Relaxed structures: PrPt4In

Biaxial strain was applied to PrPt4In in the (001) plane. Positive strain is tensile. The atoms and the rest of the lattice relaxed, so that the only stress is the imposed one.

PrPt4In (F-43m), +0.5% biaxial strain in the (001) plane, spin-polarized, relaxed in PBEsol (VASP):
{"group": "I-4m2", "cell": {"a": 5.381, "c": 7.529}, "sites": [["In", "2c", 0, 0.5, 0.25], ["Pr", "2a", 0, 0, 0], ["Pt", "8i", 0, 0.2491, 0.6243]]}

PrPt4In (F-43m), +1% biaxial strain in the (001) plane, spin-polarized, relaxed in PBEsol (VASP):
{"group": "I-4m2", "cell": {"a": 5.408, "c": 7.487}, "sites": [["In", "2c", 0, 0.5, 0.25], ["Pr", "2a", 0, 0, 0], ["Pt", "8i", 0, 0.2493, 0.6241]]}

PrPt4In (F-43m), +1.5% biaxial strain in the (001) plane, other dimensions held, spin-polarized, relaxed in PBEsol (VASP):
{"group": "I-4m2", "cell": {"a": 5.434, "c": 7.572}, "sites": [["In", "2c", 0, 0.5, 0.25], ["Pr", "2a", 0, 0, 0], ["Pt", "8i", 0, 0.2492, 0.6242]]}
